Relaxed structures: VCo3

The amount of Nb in VCo3 was varied, by putting it in place of one Co atom in cells of 32, 16 and 8 atoms. In each cell the atoms and the lattice relaxed.

VCo3 (Pm-3m), relaxed in WC (GPAW):
{"group": "Pm-3m", "cell": {"a": 3.48}, "sites": [["Co", "3c", 0, 0.5, 0.5], ["V", "1a", 0, 0, 0]]}

VCo3 (Pm-3m), relaxed in r2SCAN (GPAW):
{"group": "Pm-3m", "cell": {"a": 3.487}, "sites": [["Co", "3c", 0, 0.5, 0.5], ["V", "1a", 0, 0, 0]]}

VCo3 (Pm-3m), relaxed in HSE12 (our DFT code):
{"group": "Pm-3m", "cell": {"a": 3.45}, "sites": [["Co", "3c", 0, 0.5, 0.5], ["V", "1a", 0, 0, 0]]}

Nb substituting for Co in VCo3 (Pm-3m), 4.17% Nb, relaxed in PBEsol (our DFT code):
{"group": "P4/mmm", "cell": {"a": 7.014, "c": 6.951}, "sites": [["Co", "1b", 0, 0, 0.5], ["Co", "1c", 0.5, 0.5, 0], ["Co", "1d", 0.5, 0.5, 0.5], ["Co", "2e", 0, 0.5, 0.5], ["Co", "2f", 0, 0.5, 0], ["Co", "8s", 0, 0.2569, 0.2541], ["Co", "8t", 0.2504, 0.5, 0.2527], ["Nb", "1a", 0, 0, 0], ["V", "4j", 0.2634, 0.2634, 0], ["V", "4k", 0.2484, 0.2484, 0.5]]}

Nb substituting for Co in VCo3 (Pm-3m), 4.17% Nb, relaxed in BEEF-vdW (VASP):
{"group": "P4/mmm", "cell": {"a": 7.126, "c": 7.053}, "sites": [["Co", "1b", 0, 0, 0.5], ["Co", "1c", 0.5, 0.5, 0], ["Co", "1d", 0.5, 0.5, 0.5], ["Co", "2e", 0, 0.5, 0.5], ["Co", "2f", 0, 0.5, 0], ["Co", "8s", 0, 0.2567, 0.2535], ["Co", "8t", 0.2504, 0.5, 0.2531], ["Nb", "1a", 0, 0, 0], ["V", "4j", 0.2636, 0.2636, 0], ["V", "4k", 0.2482, 0.2482, 0.5]]}

Nb substituting for Co in VCo3 (Pm-3m), 4.17% Nb, relaxed in r2SCAN (GPAW):
{"group": "P4/mmm", "cell": {"a": 7.057, "c": 6.995}, "sites": [["Co", "1b", 0, 0, 0.5], ["Co", "1c", 0.5, 0.5, 0], ["Co", "1d", 0.5, 0.5, 0.5], ["Co", "2e", 0, 0.5, 0.5], ["Co", "2f", 0, 0.5, 0], ["Co", "8s", 0, 0.2569, 0.2541], ["Co", "8t", 0.2505, 0.5, 0.2529], ["Nb", "1a", 0, 0, 0], ["V", "4j", 0.2635, 0.2635, 0], ["V", "4k", 0.2484, 0.2484, 0.5]]}

Nb substituting for Co in VCo3 (Pm-3m), 4.17% Nb, relaxed in HSE06 (our DFT code):
{"group": "P4/mmm", "cell": {"a": 6.992, "c": 6.953}, "sites": [["Co", "1b", 0, 0, 0.5], ["Co", "1c", 0.5, 0.5, 0], ["Co", "1d", 0.5, 0.5, 0.5], ["Co", "2e", 0, 0.5, 0.5], ["Co", "2f", 0, 0.5, 0], ["Co", "8s", 0, 0.2569, 0.2556], ["Co", "8t", 0.2511, 0.5, 0.2529], ["Nb", "1a", 0, 0, 0], ["V", "4j", 0.2623, 0.2623, 0], ["V", "4k", 0.2486, 0.2486, 0.5]]}

Nb substituting for Co in VCo3 (Pm-3m), 4.17% Nb, relaxed in HSE12 (our DFT code):
{"group": "P4/mmm", "cell": {"a": 6.978, "c": 6.936}, "sites": [["Co", "1b", 0, 0, 0.5], ["Co", "1c", 0.5, 0.5, 0], ["Co", "1d", 0.5, 0.5, 0.5], ["Co", "2e", 0, 0.5, 0.5], ["Co", "2f", 0, 0.5, 0], ["Co", "8s", 0, 0.2572, 0.256], ["Co", "8t", 0.2515, 0.5, 0.2527], ["Nb", "1a", 0, 0, 0], ["V", "4j", 0.2619, 0.2619, 0], ["V", "4k", 0.2487, 0.2487, 0.5]]}

Nb substituting for Co in VCo3 (Pm-3m), 8.33% Nb, relaxed in PBEsol (our DFT code):
{"group": "I4/mmm", "cell": {"a": 7.127, "c": 6.921}, "sites": [["Co", "2b", 0, 0, 0.5], ["Co", "4c", 0, 0.5, 0], ["Co", "16n", 0, 0.2576, 0.2492], ["Nb", "2a", 0, 0, 0], ["V", "8h", 0.233, 0.233, 0.5]]}

Nb substituting for Co in VCo3 (Pm-3m), 8.33% Nb, relaxed in BEEF-vdW (VASP):
{"group": "I4/mmm", "cell": {"a": 7.242, "c": 7.015}, "sites": [["Co", "2b", 0, 0, 0.5], ["Co", "4c", 0, 0.5, 0], ["Co", "16n", 0, 0.2573, 0.2484], ["Nb", "2a", 0, 0, 0], ["V", "8h", 0.2328, 0.2328, 0.5]]}

Nb substituting for Co in VCo3 (Pm-3m), 8.33% Nb, relaxed in r2SCAN (GPAW):
{"group": "I4/mmm", "cell": {"a": 7.183, "c": 6.946}, "sites": [["Co", "2b", 0, 0, 0.5], ["Co", "4c", 0, 0.5, 0], ["Co", "16n", 0, 0.2576, 0.2484], ["Nb", "2a", 0, 0, 0], ["V", "8h", 0.2319, 0.2319, 0.5]]}

Nb substituting for Co in VCo3 (Pm-3m), 8.33% Nb, relaxed in HSE06 (our DFT code):
{"group": "I4/mmm", "cell": {"a": 7.158, "c": 6.844}, "sites": [["Co", "2b", 0, 0, 0.5], ["Co", "4c", 0, 0.5, 0], ["Co", "16n", 0, 0.2575, 0.2461], ["Nb", "2a", 0, 0, 0], ["V", "8h", 0.228, 0.228, 0.5]]}

Nb substituting for Co in VCo3 (Pm-3m), 8.33% Nb, relaxed in HSE12 (our DFT code):
{"group": "I4/mmm", "cell": {"a": 7.162, "c": 6.802}, "sites": [["Co", "2b", 0, 0, 0.5], ["Co", "4c", 0, 0.5, 0], ["Co", "16n", 0, 0.2575, 0.2455], ["Nb", "2a", 0, 0, 0], ["V", "8h", 0.2279, 0.2279, 0.5]]}

Nb substituting for Co in VCo3 (Pm-3m), 16.7% Nb, relaxed in PBEsol (our DFT code):
{"group": "I4/mmm", "cell": {"a": 5.125, "c": 6.981}, "sites": [["Co", "2a", 0, 0, 0], ["Co", "8f", 0.25, 0.25, 0.25], ["Nb", "2b", 0, 0, 0.5], ["V", "4c", 0, 0.5, 0]]}

Nb substituting for Co in VCo3 (Pm-3m), 16.7% Nb, relaxed in BEEF-vdW (VASP):
{"group": "I4/mmm", "cell": {"a": 5.211, "c": 7.072}, "sites": [["Co", "2a", 0, 0, 0], ["Co", "8f", 0.25, 0.25, 0.25], ["Nb", "2b", 0, 0, 0.5], ["V", "4c", 0, 0.5, 0]]}

Nb substituting for Co in VCo3 (Pm-3m), 16.7% Nb, relaxed in WC (GPAW):
{"group": "I4/mmm", "cell": {"a": 5.144, "c": 6.999}, "sites": [["Co", "2a", 0, 0, 0], ["Co", "8f", 0.25, 0.25, 0.25], ["Nb", "2b", 0, 0, 0.5], ["V", "4c", 0, 0.5, 0]]}

Nb substituting for Co in VCo3 (Pm-3m), 16.7% Nb, relaxed in r2SCAN (GPAW):
{"group": "I4/mmm", "cell": {"a": 5.164, "c": 7.016}, "sites": [["Co", "2a", 0, 0, 0], ["Co", "8f", 0.25, 0.25, 0.25], ["Nb", "2b", 0, 0, 0.5], ["V", "4c", 0, 0.5, 0]]}

Nb substituting for Co in VCo3 (Pm-3m), 16.7% Nb, relaxed in HSE06 (our DFT code):
{"group": "I4/mmm", "cell": {"a": 5.111, "c": 7.004}, "sites": [["Co", "2a", 0, 0, 0], ["Co", "8f", 0.25, 0.25, 0.25], ["Nb", "2b", 0, 0, 0.5], ["V", "4c", 0, 0.5, 0]]}

Nb substituting for Co in VCo3 (Pm-3m), 16.7% Nb, relaxed in HSE12 (our DFT code):
{"group": "I4/mmm", "cell": {"a": 5.061, "c": 7.2}, "sites": [["Co", "2a", 0, 0, 0], ["Co", "8f", 0.25, 0.25, 0.25], ["Nb", "2b", 0, 0, 0.5], ["V", "4c", 0, 0.5, 0]]}
